Relaxed structures: LaNiSn2

Biaxial strain was applied to LaNiSn2 in the (001) plane. Positive strain is tensile. The atoms and the rest of the lattice relaxed, so that the only stress is the imposed one.

LaNiSn2 (Cmcm), relaxed in r2SCAN (VASP):
{"group": "Cmcm", "cell": {"a": 4.53, "b": 18.3, "c": 4.548}, "sites": [["La", "4c", 0, 0.1097, 0.75], ["Ni", "4c", 0, 0.3174, 0.75], ["Sn", "4c", 0, 0.2505, 0.25], ["Sn", "4c", 0, 0.453, 0.75]]}

LaNiSn2 (Cmcm), relaxed in PBEsol (VASP):
{"group": "Cmcm", "cell": {"a": 4.469, "b": 18.084, "c": 4.525}, "sites": [["La", "4c", 0, 0.1099, 0.75], ["Ni", "4c", 0, 0.3175, 0.75], ["Sn", "4c", 0, 0.2507, 0.25], ["Sn", "4c", 0, 0.4532, 0.75]]}

LaNiSn2 (Cmcm), -0.8% biaxial strain in the (001) plane, relaxed in r2SCAN (VASP):
{"group": "Cmcm", "cell": {"a": 4.494, "b": 18.152, "c": 4.576}, "sites": [["La", "4c", 0, 0.1095, 0.75], ["Ni", "4c", 0, 0.3172, 0.75], ["Sn", "4c", 0, 0.2509, 0.25], ["Sn", "4c", 0, 0.4533, 0.75]]}

LaNiSn2 (Cmcm), -0.8% biaxial strain in the (001) plane, relaxed in PBEsol (VASP):
{"group": "Cmcm", "cell": {"a": 4.433, "b": 17.94, "c": 4.554}, "sites": [["La", "4c", 0, 0.1096, 0.75], ["Ni", "4c", 0, 0.3173, 0.75], ["Sn", "4c", 0, 0.2512, 0.25], ["Sn", "4c", 0, 0.4536, 0.75]]}

LaNiSn2 (Cmcm), +0.8% biaxial strain in the (001) plane, relaxed in r2SCAN (VASP):
{"group": "Cmcm", "cell": {"a": 4.567, "b": 18.445, "c": 4.521}, "sites": [["La", "4c", 0, 0.11, 0.25], ["Ni", "4c", 0, 0.3176, 0.25], ["Sn", "4c", 0, 0.2501, 0.75], ["Sn", "4c", 0, 0.4527, 0.25]]}

LaNiSn2 (Cmcm), +0.8% biaxial strain in the (001) plane, relaxed in PBEsol (VASP):
{"group": "Cmcm", "cell": {"a": 4.504, "b": 18.229, "c": 4.496}, "sites": [["La", "4c", 0, 0.1101, 0.25], ["Ni", "4c", 0, 0.3176, 0.25], ["Sn", "4c", 0, 0.2502, 0.75], ["Sn", "4c", 0, 0.4529, 0.25]]}

LaNiSn2 (Cmcm), +1.6% biaxial strain in the (001) plane, relaxed in r2SCAN (VASP):
{"group": "Cmcm", "cell": {"a": 4.603, "b": 18.591, "c": 4.495}, "sites": [["La", "4c", 0, 0.1103, 0.25], ["Ni", "4c", 0, 0.3178, 0.25], ["Sn", "4c", 0, 0.2498, 0.75], ["Sn", "4c", 0, 0.4524, 0.25]]}

LaNiSn2 (Cmcm), +1.6% biaxial strain in the (001) plane, relaxed in PBEsol (VASP):
{"group": "Cmcm", "cell": {"a": 4.54, "b": 18.374, "c": 4.468}, "sites": [["La", "4c", 0, 0.1104, 0.25], ["Ni", "4c", 0, 0.3178, 0.25], ["Sn", "4c", 0, 0.2497, 0.75], ["Sn", "4c", 0, 0.4526, 0.25]]}

LaNiSn2 (Cmcm), +1.6% biaxial strain in the (001) plane, other dimensions held, relaxed in r2SCAN (VASP):
{"group": "Cmcm", "cell": {"a": 4.603, "b": 18.591, "c": 4.548}, "sites": [["La", "4c", 0, 0.1104, 0.25], ["Ni", "4c", 0, 0.3173, 0.25], ["Sn", "4c", 0, 0.2501, 0.75], ["Sn", "4c", 0, 0.4525, 0.25]]}

LaNiSn2 (Cmcm), +1.6% biaxial strain in the (001) plane, other dimensions held, relaxed in PBEsol (VASP):
{"group": "Cmcm", "cell": {"a": 4.54, "b": 18.374, "c": 4.525}, "sites": [["La", "4c", 0, 0.1106, 0.25], ["Ni", "4c", 0, 0.3174, 0.25], ["Sn", "4c", 0, 0.2502, 0.75], ["Sn", "4c", 0, 0.4526, 0.25]]}
